Relaxed structures: BeZnS2

The outermost plane of S on both faces of a (010) film of BeZnS2 was replaced by Se or Te. The film has 16 atoms in its cell. They relaxed, at the in-plane lattice that an earlier step gave it.

A (010) film of BeZnS2, about 12 Å thick ({10-10} on the underlying hexagonal axes), relaxed in PBEsol:
16
Lattice="5.9201 0 0 0 3.5765 0 0 0 23.363" pbc="T T F"
S 3.541 0 6.415
Zn 5.648 0 6.986
Be 3.064 1.788 7.444
S 0.921 1.788 7.654
S 3.881 1.788 9.427
Be 0.069 1.788 9.594
S 0.706 0 10.557
Zn 3.022 0 10.576
Zn 0.062 0 12.787
S 3.666 0 12.806
Be 3.029 1.788 13.769
S 0.921 1.788 13.936
S 3.881 1.788 15.709
Be 0.104 1.788 15.919
Zn 2.688 0 16.377
S 0.581 0 16.948

A (010) film of BeZnS2, about 12 Å thick ({10-10} on the underlying hexagonal axes), relaxed in r2SCAN:
16
Lattice="5.9201 0 0 0 3.5765 0 0 0 23.363" pbc="T T F"
S 3.547 0 6.354
Zn 5.661 0 6.91
Be 3.059 1.788 7.387
S 0.914 1.788 7.62
S 3.877 1.788 9.395
Be 0.065 1.788 9.576
S 0.703 0 10.554
Zn 3.026 0 10.564
Zn 0.066 0 12.799
S 3.664 0 12.809
Be 3.025 1.788 13.787
S 0.917 1.788 13.968
S 3.875 1.788 15.743
Be 0.099 1.788 15.976
Zn 2.701 0 16.453
S 0.587 0 17.009

A (010) film of BeZnS2, about 12 Å thick ({10-10} on the underlying hexagonal axes), with Se for the outermost S, relaxed in PBEsol:
16
Lattice="5.9201 0 0 0 3.5765 0 0 0 23.5338" pbc="T T F"
Se 3.522 0 6.307
Zn 5.696 0 7.033
Be 3.05 1.788 7.53
S 0.93 1.788 7.769
S 3.879 1.788 9.494
Be 0.063 1.788 9.691
Zn 3.014 0 10.647
S 0.698 0 10.656
Zn 0.054 0 12.887
S 3.658 0 12.877
Be 3.023 1.788 13.843
S 0.919 1.788 14.039
S 3.89 1.788 15.765
Be 0.09 1.788 16.004
Zn 2.736 0 16.501
Se 0.562 0 17.226

A (010) film of BeZnS2, about 12 Å thick ({10-10} on the underlying hexagonal axes), with Se for the outermost S, relaxed in r2SCAN:
16
Lattice="5.9201 0 0 0 3.5765 0 0 0 23.5338" pbc="T T F"
Se 3.53 0 6.248
Zn 5.71 0 6.957
Be 3.045 1.788 7.473
S 0.923 1.788 7.735
S 3.874 1.788 9.462
Be 0.059 1.788 9.672
Zn 3.018 0 10.635
S 0.695 0 10.653
Zn 0.058 0 12.899
S 3.655 0 12.88
Be 3.019 1.788 13.862
S 0.914 1.788 14.072
S 3.883 1.788 15.799
Be 0.085 1.788 16.06
Zn 2.75 0 16.577
Se 0.57 0 17.285

A (010) film of BeZnS2, about 12 Å thick ({10-10} on the underlying hexagonal axes), with Te for the outermost S, relaxed in PBEsol:
16
Lattice="5.9201 0 0 0 3.5765 0 0 0 23.5338" pbc="T T F"
Te 3.502 0 6.022
Zn 5.775 0 6.965
Be 3.025 1.788 7.529
S 0.935 1.788 7.809
S 3.875 1.788 9.469
Be 0.052 1.788 9.709
Zn 3.003 0 10.626
S 0.686 0 10.676
Zn 0.043 0 12.908
S 3.646 0 12.858
Be 3.012 1.788 13.825
S 0.915 1.788 14.065
S 3.895 1.788 15.725
Be 0.065 1.788 16.005
Zn 2.815 0 16.568
Te 0.542 0 17.512

A (010) film of BeZnS2, about 12 Å thick ({10-10} on the underlying hexagonal axes), with Te for the outermost S, relaxed in r2SCAN:
16
Lattice="5.9201 0 0 0 3.5765 0 0 0 23.5338" pbc="T T F"
Te 3.511 0 5.956
Zn 5.791 0 6.893
Be 3.019 1.788 7.473
S 0.928 1.788 7.777
S 3.869 1.788 9.436
Be 0.048 1.788 9.689
Zn 3.005 0 10.613
S 0.682 0 10.674
Zn 0.045 0 12.92
S 3.642 0 12.86
Be 3.008 1.788 13.845
S 0.909 1.788 14.098
S 3.888 1.788 15.757
Be 0.059 1.788 16.061
Zn 2.83 0 16.641
Te 0.551 0 17.578
